Crystal record: WCrFe4 (P-3m1)

The starting structure is that of TaWFe4 (P-3m1), with Ta replaced by Cr.

VASP relaxed the atoms and the lattice in PBE, with PBE PAW potentials (Cr_pv, Fe_pv, W_sv), a 520 eV cutoff, Gaussian smearing of 0.1 eV and 7×7×4 k-points along the computed cell's own vectors. The spins are collinear and spin–orbit coupling is left out, so no moment has an orbital part. An atom's moment is the part within a sphere round it, so the atoms' moments needn't add up to the cell's. In a test, such moments on V to Ni lay typically 0.2 to 0.4 μB from measured ordered moments. In a test, a search of spin orders like the one below ended with antiparallel spins for three in four known antiferromagnets, and with parallel ones for seven in eight ferromagnets.

Computing times, on virtual CPUs of a shared Intel Xeon server
Method | k-points | Work | Runs | Total CPU time
PBE (VASP) | 7×7×4 | 1 cell of 12 atoms, relaxed | 6 | 9.6 h
A total includes any relaxation, mostly from another method's geometry, and further runs for band edges, spin states, other properties or references, whose cells and meshes can differ.

The PBE formation energy is against the pure elements, each relaxed by the same method, and has no fitted corrections. In a test on known compounds, such values lay typically 0.05 eV per atom from measured enthalpies, and over 0.18 in one case of ten.

Net spin moment of the 12-atom cell: PBE gives 4.64 μB
Formation energy: PBE gives 0.078 eV/atom
Volume: PBE gives 11.68 Å³ per atom

In PBE the state given has antiparallel spins that don't cancel, and no gap or one of under 0.1 eV. Its spins started with sizes of 3 μB on Cr and 3 μB on Fe. The crystal was first relaxed from a start with parallel spins, and two other patterns of signs were then tried at that geometry. The first state is the one given. The nearest other had antiparallel spins that cancel, and lay 19 meV per atom of Fe above it. An order that wasn't tried may lie lower. The relaxation kept the symmetry of the atoms and their starting spins. Any distortions of under 0.02 Å were then averaged out.

As the formation energy is positive, the crystal is unstable against its elements in this method.

The crystal is trigonal (P-3m1). Its 12-atom cell in JSON:
{"lattice_angstrom": [[4.6149, 0.0, 0.0], [-2.3075, 3.9966, 0.0], [0.0, 0.0, 7.6003]], "species": ["Cr", "Cr", "Fe", "Fe", "Fe", "Fe", "Fe", "Fe", "Fe", "Fe", "W", "W"], "fractional": [[0.3333, 0.6667, 0.4344], [0.6667, 0.3333, 0.5656], [0.0, 0.0, 0.5], [0.0, 0.0, 0.0], [0.8285, 0.1715, 0.2559], [0.8285, 0.657, 0.2559], [0.343, 0.1715, 0.2559], [0.1715, 0.8285, 0.7441], [0.1715, 0.343, 0.7441], [0.657, 0.8285, 0.7441], [0.6667, 0.3333, 0.9245], [0.3333, 0.6667, 0.0755]]}

Spin moments in μB, in the same order of atoms:
PBE: −0.21 −0.21 −1.26 −0.02 1.11 1.11 1.11 1.11 1.11 1.11 −0.12 −0.12